Relaxed structures: CdPbHg6Se8

In CdPbHg6Se8, every Cd atom was replaced by Mg or Zn. Each began in the structure of CdPbHg6Se8, and the atoms and the lattice relaxed within its symmetry.

CdPbHg6Se8 (Pm), relaxed in revTPSS (VASP):
{"group": "Pm", "cell": {"a": 7.243, "b": 8.884, "c": 7.709, "beta": 90.35}, "sites": [["Cd", "1b", 0.0005, 0.5, 0.1656], ["Hg", "1a", 0.9991, 0, 0.1735], ["Hg", "1b", 0.4993, 0.5, 0.8327], ["Hg", "2c", 0.5013, 0.2591, 0.3334], ["Hg", "2c", 0.9961, 0.2586, 0.6598], ["Pb", "1a", 0.5059, 0, 0.8419], ["Se", "1a", 0.369, 0, 0.2018], ["Se", "1a", 0.9179, 0, 0.8307], ["Se", "1b", 0.3714, 0.5, 0.1598], ["Se", "1b", 0.8731, 0.5, 0.8369], ["Se", "2c", 0.369, 0.2643, 0.6565], ["Se", "2c", 0.8741, 0.2535, 0.3289]]}

MgPbHg6Se8 (Pm), relaxed in PBEsol (VASP):
{"group": "Pm", "cell": {"a": 7.17, "b": 8.742, "c": 7.586, "beta": 90.43}, "sites": [["Hg", "1a", 0.998, 0, 0.1747], ["Hg", "1b", 0.5015, 0.5, 0.8359], ["Hg", "2c", 0.5036, 0.2602, 0.332], ["Hg", "2c", 0.9971, 0.2601, 0.6595], ["Mg", "1b", 0.9999, 0.5, 0.1652], ["Pb", "1a", 0.5066, 0, 0.8421], ["Se", "1a", 0.3675, 0, 0.2027], ["Se", "1a", 0.918, 0, 0.8294], ["Se", "1b", 0.3629, 0.5, 0.1601], ["Se", "1b", 0.8736, 0.5, 0.8425], ["Se", "2c", 0.3688, 0.2649, 0.656], ["Se", "2c", 0.8749, 0.2575, 0.3263]]}

MgPbHg6Se8 (Pm), held on the lattice of CdPbHg6Se8, relaxed in r2SCAN (VASP):
{"group": "Pm", "cell": {"a": 7.249, "b": 8.839, "c": 7.672, "beta": 90.44}, "sites": [["Hg", "1a", 0.9996, 0, 0.1747], ["Hg", "1b", 0.5019, 0.5, 0.8365], ["Hg", "2c", 0.5033, 0.2613, 0.3326], ["Hg", "2c", 0.9971, 0.2602, 0.6587], ["Mg", "1b", 0.9995, 0.5, 0.1646], ["Pb", "1a", 0.5058, 0, 0.8422], ["Se", "1a", 0.3686, 0, 0.2037], ["Se", "1a", 0.9173, 0, 0.829], ["Se", "1b", 0.3599, 0.5, 0.1599], ["Se", "1b", 0.8744, 0.5, 0.8442], ["Se", "2c", 0.3694, 0.2652, 0.6564], ["Se", "2c", 0.8753, 0.2592, 0.3249]]}

MgPbHg6Se8 (Pm), held on the lattice of CdPbHg6Se8, relaxed in PBEsol (VASP):
{"group": "Pm", "cell": {"a": 7.186, "b": 8.774, "c": 7.614, "beta": 90.36}, "sites": [["Hg", "1a", 0.9986, 0, 0.1743], ["Hg", "1b", 0.5011, 0.5, 0.8361], ["Hg", "2c", 0.5035, 0.2601, 0.3321], ["Hg", "2c", 0.9971, 0.2599, 0.6595], ["Mg", "1b", 0.9997, 0.5, 0.1652], ["Pb", "1a", 0.5057, 0, 0.8415], ["Se", "1a", 0.3682, 0, 0.2025], ["Se", "1a", 0.9171, 0, 0.8296], ["Se", "1b", 0.3634, 0.5, 0.1604], ["Se", "1b", 0.8737, 0.5, 0.8422], ["Se", "2c", 0.3689, 0.2652, 0.656], ["Se", "2c", 0.8752, 0.2572, 0.3265]]}
